Relaxed structures: CrWN2

Biaxial strain was applied to CrWN2 in the (001) plane. Positive strain is tensile. Indices refer to the conventional cell of the ordered crystal (Pmm2). On the hexagonal axes of the simpler crystal in which Cr and W aren't told apart, (001) is of the type {10-10}. The atoms and the rest of the lattice relaxed, so that the only stress is the imposed one.

CrWN2 (Pmm2), -1.6% biaxial strain in the (001) plane, relaxed in r2SCAN (VASP):
{"group": "Pmm2", "cell": {"a": 2.712, "b": 2.743, "c": 4.853}, "sites": [["Cr", "1d", 0.5, 0.5, 0.5097], ["N", "1a", 0, 0, 0.6578], ["N", "1b", 0, 0.5, 0.1735], ["W", "1c", 0.5, 0, 0.9923]]}

CrWN2 (Pmm2), -1.6% biaxial strain in the (001) plane, relaxed in PBEsol (Quantum ESPRESSO):
{"group": "Pmm2", "cell": {"a": 2.694, "b": 2.727, "c": 4.817}, "sites": [["Cr", "1d", 0.5, 0.5, 0.508], ["N", "1a", 0, 0, 0.6564], ["N", "1b", 0, 0.5, 0.1759], ["W", "1c", 0.5, 0, 0.993]]}

CrWN2 (Pmm2), -0.8% biaxial strain in the (001) plane, relaxed in r2SCAN (VASP):
{"group": "Pmm2", "cell": {"a": 2.734, "b": 2.765, "c": 4.828}, "sites": [["Cr", "1d", 0.5, 0.5, 0.51], ["N", "1a", 0, 0, 0.6582], ["N", "1b", 0, 0.5, 0.1724], ["W", "1c", 0.5, 0, 0.9927]]}

CrWN2 (Pmm2), -0.8% biaxial strain in the (001) plane, relaxed in PBEsol (Quantum ESPRESSO):
{"group": "Pmm2", "cell": {"a": 2.716, "b": 2.749, "c": 4.792}, "sites": [["Cr", "1d", 0.5, 0.5, 0.5082], ["N", "1a", 0, 0, 0.6569], ["N", "1b", 0, 0.5, 0.1748], ["W", "1c", 0.5, 0, 0.9934]]}

CrWN2 (Pmm2), +0.8% biaxial strain in the (001) plane, relaxed in r2SCAN (VASP):
{"group": "Pmm2", "cell": {"a": 2.778, "b": 2.81, "c": 4.781}, "sites": [["Cr", "1d", 0.5, 0.5, 0.5103], ["N", "1a", 0, 0, 0.6593], ["N", "1b", 0, 0.5, 0.1706], ["W", "1c", 0.5, 0, 0.9931]]}

CrWN2 (Pmm2), +0.8% biaxial strain in the (001) plane, relaxed in PBEsol (Quantum ESPRESSO):
{"group": "Pmm2", "cell": {"a": 2.76, "b": 2.793, "c": 4.746}, "sites": [["Cr", "1d", 0.5, 0.5, 0.5084], ["N", "1a", 0, 0, 0.658], ["N", "1b", 0, 0.5, 0.1728], ["W", "1c", 0.5, 0, 0.9941]]}

CrWN2 (Pmm2), +1.6% biaxial strain in the (001) plane, relaxed in r2SCAN (VASP):
{"group": "Pmm2", "cell": {"a": 2.8, "b": 2.832, "c": 4.759}, "sites": [["Cr", "1d", 0.5, 0.5, 0.5103], ["N", "1a", 0, 0, 0.6599], ["N", "1b", 0, 0.5, 0.17], ["W", "1c", 0.5, 0, 0.9932]]}

CrWN2 (Pmm2), +1.6% biaxial strain in the (001) plane, relaxed in PBEsol (Quantum ESPRESSO):
{"group": "Pmm2", "cell": {"a": 2.782, "b": 2.815, "c": 4.725}, "sites": [["Cr", "1d", 0.5, 0.5, 0.5083], ["N", "1a", 0, 0, 0.6586], ["N", "1b", 0, 0.5, 0.172], ["W", "1c", 0.5, 0, 0.9944]]}

CrWN2 (Pmm2), +1.6% biaxial strain in the (001) plane, other dimensions held, relaxed in r2SCAN (VASP):
{"group": "Pmm2", "cell": {"a": 2.8, "b": 2.832, "c": 4.804}, "sites": [["Cr", "1d", 0.5, 0.5, 0.5111], ["N", "1a", 0, 0, 0.6603], ["N", "1b", 0, 0.5, 0.1693], ["W", "1c", 0.5, 0, 0.9926]]}

CrWN2 (Pmm2), +1.6% biaxial strain in the (001) plane, other dimensions held, relaxed in PBEsol (Quantum ESPRESSO):
{"group": "Pmm2", "cell": {"a": 2.782, "b": 2.815, "c": 4.768}, "sites": [["Cr", "1d", 0.5, 0.5, 0.5088], ["N", "1a", 0, 0, 0.6591], ["N", "1b", 0, 0.5, 0.1716], ["W", "1c", 0.5, 0, 0.9938]]}
